Relaxed structures: Hf2SnS6

One point defect at a time was put into a sheet of Hf2SnS6: S vacancy (next to 1 Hf and 2 Sn); S vacancy (next to 3 Hf); Hf vacancy. The perfect cell has 27 atoms. Its lattice was held, and the atoms relaxed.

A sheet of Hf2SnS6, relaxed in PBEsol (GPAW):
27
Lattice="2.0299 -10.6357 0 8.2701 7.09 0 0 0 16.0289" pbc="T T F"
S 6.505 -6.107 6.454
S 5.828 -2.562 6.454
S 5.152 0.983 6.454
S 3.668 -8.486 6.614
S 2.991 -4.941 6.614
S 9.352 -3.727 6.618
S 2.314 -1.395 6.614
S 8.675 -0.181 6.618
S 7.999 3.364 6.618
Hf 7.218 -4.134 7.838
Hf 6.542 -0.589 7.838
Hf 5.865 2.957 7.838
Sn 4.42 -6.505 8.014
Sn 3.744 -2.96 8.014
Sn 3.067 0.585 8.014
Hf 9.892 -1.786 8.191
Hf 9.216 1.759 8.191
Hf 8.539 5.304 8.191
S 5.173 -4.524 9.415
S 7.759 -2.194 9.411
S 4.496 -0.979 9.415
S 7.082 1.352 9.411
S 3.82 2.566 9.415
S 6.406 4.897 9.411
S 2.336 -6.903 9.575
S 1.659 -3.358 9.575
S 0.982 0.188 9.575

A neutral S vacancy (next to 1 Hf and 2 Sn) in a sheet of Hf2SnS6, 27-atom cell, relaxed in PBEsol (GPAW):
26
Lattice="2.0299 -10.6357 0 8.2701 7.09 0 0 0 16.0289" pbc="T T F"
S 6.483 -6.192 6.395
S 2.831 -4.725 6.473
S 5.803 -2.616 6.463
S 5.172 0.923 6.483
S 8.08 3.428 6.53
S 3.617 -8.513 6.586
S 9.385 -3.761 6.592
S 8.628 -0.176 6.631
S 2.391 -1.186 6.873
Sn 4.234 -6.375 7.578
Hf 6.041 2.931 7.614
Hf 7.262 -4.152 7.819
Hf 6.481 -0.633 7.861
Sn 3.756 -2.902 8.11
Hf 9.882 -1.782 8.144
Hf 9.218 1.721 8.17
Hf 0.33 -1.712 8.28
Sn 3.147 0.743 8.477
S 5.123 -4.748 9.272
S 6.36 4.768 9.326
S 7.77 -2.303 9.385
S 7.042 1.418 9.358
S 2.395 -6.88 9.485
S 1.658 -3.391 9.595
S 4.704 -1.144 9.605
S 0.756 0.211 9.73

A neutral S vacancy (next to 3 Hf) in a sheet of Hf2SnS6, 27-atom cell, relaxed in PBEsol (GPAW):
26
Lattice="2.0299 -10.6357 0 8.2701 7.09 0 0 0 16.0289" pbc="T T F"
S 3.62 -8.495 6.546
S 2.863 -4.948 6.506
S 9.295 -3.829 6.535
S 5.918 -2.545 6.515
S 2.193 -1.436 6.506
S 8.585 -0.108 6.535
S 6.648 -6.146 6.564
S 5.27 1.071 6.564
Sn 4.427 -6.479 7.898
Sn 3.764 -2.956 7.892
Hf 9.801 -1.804 7.924
Sn 3.082 0.564 7.898
Hf 7.23 -4.126 8.002
Hf 6.555 -0.592 8.002
Hf 1.121 -5.528 8.231
Hf 0.359 -1.538 8.231
Hf 5.567 2.9 8.249
S 5.165 -4.535 9.391
S 1.576 -3.374 9.372
S 4.485 -0.972 9.391
S 7.224 1.443 9.429
S 6.571 4.864 9.429
S 2.354 -7.046 9.535
S 7.855 -2.175 9.491
S 0.947 0.327 9.535
S 3.696 2.543 9.612

A neutral Hf vacancy in a sheet of Hf2SnS6, 27-atom cell, relaxed in PBEsol (GPAW):
26
Lattice="2.0299 -10.6357 0 8.2701 7.09 0 0 0 16.0289" pbc="T T F"
S 5.687 -5.279 6.188
S 5.286 -0.127 6.32
S 2.463 -4.549 6.434
S 5.542 -2.212 6.411
S 9.318 -3.707 6.528
S 8.745 3.251 6.505
S 3.72 -8.467 6.56
S 2.242 -1.246 6.674
S 8.563 -0.12 6.812
Hf 7.233 -4.183 7.811
Sn 4.703 -6.604 8.019
Hf 9.937 -1.773 8.021
Sn 3.646 -2.908 8.109
Sn 2.996 0.556 8.162
Hf 8.501 5.294 8.171
Hf 6.604 -0.532 8.377
Hf 9.21 1.699 8.463
S 6.295 4.675 8.95
S 4.204 2.453 9.04
S 5.139 -4.475 9.411
S 7.865 -2.356 9.441
S 2.601 -6.919 9.473
S 4.419 -1.028 9.621
S 0.894 0.18 9.58
S 1.614 -3.279 9.685
S 7.223 1.332 9.736
